IrNi5PtAg (I212121)

This crystal was built from IrNi6Cu (P4/mmm) by replacing Cu by Ag, then replacing 16.7% of the Ni by Pt in an ordered pattern.

The geometry is from PBEsol (420 eV cutoff) under symmetry constraints. Values from the machine-learned potential PET-OMat-S and r2SCAN follow a separate relaxation.

Computing times, on virtual CPUs of a shared AMD EPYC server
Method | k-points | One run
PBEsol | 7×7×7 | 2.8 min on 4 CPUs
r2SCAN | 7×7×7 | 4.2 min on 2 CPUs
PET-OMat-S | n/a | under 1 s on 1 CPU
One run is the wall time to compute the 16-atom cell from scratch, at fixed geometry with those k-points, plus any analysis of its bands, orbitals and charges, which differs between methods.

The spins were started parallel, and another order may lie lower.

The crystal is orthorhombic (I212121). Its primitive cell in POSCAR format:
IrNi5PtAg
1.0
-3.6448 3.6448 0
-3.6468 -3.6468 0
3.6458 0.001 7.3856
Ni Pt Ag Ir
10 2 2 2
Direct
0.9962 0 0
0.5038 0.5 0
0.25 0.2333 0.5
0.75 0.7667 0.5
0.8686 0.3686 0.2373
0.6285 0.1285 0.7571
0.1321 0.6321 0.7641
0.8715 0.8715 0.2429
0.3679 0.3679 0.2359
0.6314 0.6314 0.7627
0.3731 0.8731 0.2461
0.1269 0.1269 0.7539
0.25 0.7232 0.5
0.75 0.2768 0.5
0.9894 0.5 0
0.5106 0 0

At 0 K, PET-OMat-S finds no imaginary vibration in a supercell of 64 atoms. In PBEsol it is unstable against its elements.

Property | Method and value
Formation energy (eV/atom) | PBEsol gives 0.092, PET-OMat-S gives 0.081
Spin moment per atom (μB) | PBEsol gives 0.25, r2SCAN gives 0.62
Volume per atom (Å³) | PBEsol gives 12.27, PET-OMat-S gives 12.81
Bulk modulus (GPa) | PET-OMat-S gives 191

It has no band gap in PBEsol, and the states at the Fermi level are mainly Ni d. With 9×9×9 k-points in place of 7×7×7, PBEsol gives a spin moment per atom of 0.22 μB.